Relaxed structures: ScCuIn

One point defect at a time was put into ScCuIn: In-on-Sc antisite; Cu vacancy (next to 6 In and 3 Sc). The perfect cell has 27 atoms. Its lattice was held, and the atoms relaxed.

ScCuIn (P31m), relaxed in r2SCAN:
{"group": "P31m", "cell": {"a": 7.365, "c": 3.526}, "sites": [["Cu", "1a", 0, 0, 0.0002], ["Cu", "2b", "1/3", "2/3", 0.4998], ["In", "3c", 0, 0.2684, 0.5001], ["Sc", "3c", 0, 0.6003, 0]]}

ScCuIn (P31m), relaxed in PBEsol:
{"group": "P31m", "cell": {"a": 7.321, "c": 3.481}, "sites": [["Cu", "1a", 0, 0, 0.9998], ["Cu", "2b", "1/3", "2/3", 0.5002], ["In", "3c", 0, 0.7303, 0.4999], ["Sc", "3c", 0, 0.3987, 0]]}

ScCuIn (P31m), relaxed in r2SCAN+SOC:
{"group": "P31m", "cell": {"a": 7.364, "c": 3.524}, "sites": [["Cu", "1a", 0, 0, 0.9998], ["Cu", "2b", "1/3", "2/3", 0.5002], ["In", "3c", 0, 0.7315, 0.4999], ["Sc", "3c", 0, 0.3996, 0]]}

A neutral In-on-Sc antisite in ScCuIn (P31m), 27-atom cell, relaxed in r2SCAN:
27
Lattice="-7.365 0 -3.5256 3.6825 6.3782 -3.5256 3.6825 -6.3782 -3.5256" pbc="T T T"
Cu -0.003 0.004 -10.549
In -0.978 1.694 -8.771
In -0.982 -1.71 -8.749
In 1.972 -0.004 -8.749
Sc -2.261 -3.863 -7.05
Sc 4.476 0.027 -7.05
Sc 1.467 -2.541 -7.004
Cu -0.008 0.014 -6.97
Sc -2.972 0.051 -7.05
Sc 1.441 2.599 -7.05
Sc -2.22 3.846 -7.048
Cu -0.002 -4.273 -5.372
Cu 3.702 -2.135 -5.372
In -1.068 -1.741 -5.372
In 2.041 0.055 -5.372
Cu -3.736 -2.136 -5.282
In -5.4 0.018 -5.273
Cu 3.718 2.167 -5.282
In 2.685 4.686 -5.273
In -1 1.731 -5.245
Cu -3.682 2.133 -5.2
Cu -0.006 4.255 -5.2
In 1.476 -2.556 -3.592
Cu 0.047 -0.081 -3.638
Sc -2.967 -0.048 -3.526
Sc 1.525 2.545 -3.526
In -0.948 1.643 -1.85

A neutral In-on-Sc antisite in ScCuIn (P31m), 27-atom cell, relaxed in PBEsol:
27
Lattice="-7.3207 0 -3.4809 3.6603 6.3399 -3.4809 3.6603 -6.3399 -3.4809" pbc="T T T"
Cu -0.004 0.006 -10.417
In -0.974 1.687 -8.654
In -0.979 -1.705 -8.643
In 1.966 -0.005 -8.643
Sc -2.258 -3.84 -6.964
Sc -2.948 0.046 -6.955
Sc 4.455 0.036 -6.964
Sc 1.434 2.576 -6.955
Sc -2.21 3.828 -6.963
Sc 1.453 -2.517 -6.914
Cu -0.006 0.011 -6.878
Cu -0.004 -4.25 -5.323
Cu 3.683 -2.121 -5.323
In -1.066 -1.741 -5.299
In 2.04 0.053 -5.299
Cu -3.713 -2.124 -5.209
In -5.36 0.021 -5.205
In -0.999 1.73 -5.18
Cu 3.696 2.153 -5.209
In 2.662 4.652 -5.205
Cu -3.66 2.121 -5.121
Cu -0.007 4.231 -5.121
Cu 0.045 -0.079 -3.593
In 1.466 -2.54 -3.548
Sc -2.942 -0.052 -3.482
Sc 1.516 2.522 -3.482
In -0.947 1.641 -1.832

A neutral In-on-Sc antisite in ScCuIn (P31m), 27-atom cell, relaxed in r2SCAN+SOC:
27
Lattice="-7.3637 0 -3.5237 3.6819 6.3772 -3.5237 3.6819 -6.3772 -3.5237" pbc="T T T"
Cu -0.002 0.004 -10.543
In -0.978 1.694 -8.766
In -0.982 -1.71 -8.743
In 1.972 -0.004 -8.743
Sc -2.262 -3.864 -7.046
Sc 1.466 -2.54 -6.999
Cu -0.008 0.014 -6.964
Sc 4.478 0.027 -7.046
Sc -2.971 0.052 -7.045
Sc 1.44 2.599 -7.045
Sc -2.22 3.846 -7.044
Cu -0.001 -4.273 -5.369
Cu 3.702 -2.135 -5.369
In -1.069 -1.742 -5.369
In 2.043 0.055 -5.369
Cu -3.736 -2.136 -5.281
In -5.399 0.018 -5.271
Cu 3.718 2.167 -5.281
In 2.684 4.685 -5.271
In -1 1.733 -5.242
Cu -3.682 2.133 -5.196
Cu -0.006 4.255 -5.196
In 1.475 -2.555 -3.592
Cu 0.047 -0.081 -3.639
Sc -2.967 -0.048 -3.524
Sc 1.525 2.545 -3.524
In -0.948 1.642 -1.851

A neutral Cu vacancy (next to 6 In and 3 Sc) in ScCuIn (P31m), 27-atom cell, relaxed in r2SCAN:
{"group": "R3m", "cell": {"a": 12.756, "c": 10.577}, "sites": [["Cu", "3a", 0, 0, 0.3194], ["Cu", "3a", 0, 0, 0.6758], ["Cu", "18c", 0.0004, 0.3316, 0.5002], ["In", "9b", 0.0847, 0.1695, 0.8529], ["In", "9b", 0.0858, 0.1717, 0.496], ["In", "9b", 0.0875, 0.175, 0.152], ["Sc", "9b", 0.1919, 0.3837, 0.669], ["Sc", "9b", 0.2002, 0.4004, 0.9956], ["Sc", "9b", 0.2004, 0.4009, 0.3357]]}

A neutral Cu vacancy (next to 6 In and 3 Sc) in ScCuIn (P31m), 27-atom cell, relaxed in PBEsol:
{"group": "R3m", "cell": {"a": 12.68, "c": 10.443}, "sites": [["Cu", "3a", 0, 0, 0.32], ["Cu", "3a", 0, 0, 0.6752], ["Cu", "18c", 0.0004, 0.3318, 0.5002], ["In", "9b", 0.0849, 0.1698, 0.8528], ["In", "9b", 0.0863, 0.1727, 0.496], ["In", "9b", 0.0876, 0.1751, 0.1519], ["Sc", "9b", 0.1923, 0.3846, 0.669], ["Sc", "9b", 0.2004, 0.4008, 0.9959], ["Sc", "9b", 0.2006, 0.4012, 0.3355]]}

A neutral Cu vacancy (next to 6 In and 3 Sc) in ScCuIn (P31m), 27-atom cell, relaxed in r2SCAN+SOC:
{"group": "R3m", "cell": {"a": 12.754, "c": 10.571}, "sites": [["Cu", "3a", 0, 0, 0.3193], ["Cu", "3a", 0, 0, 0.6759], ["Cu", "18c", 0.0004, 0.3316, 0.5002], ["In", "9b", 0.0848, 0.1695, 0.8529], ["In", "9b", 0.0858, 0.1717, 0.496], ["In", "9b", 0.0875, 0.1751, 0.1519], ["Sc", "9b", 0.1919, 0.3837, 0.669], ["Sc", "9b", 0.2002, 0.4004, 0.9957], ["Sc", "9b", 0.2004, 0.4009, 0.3357]]}
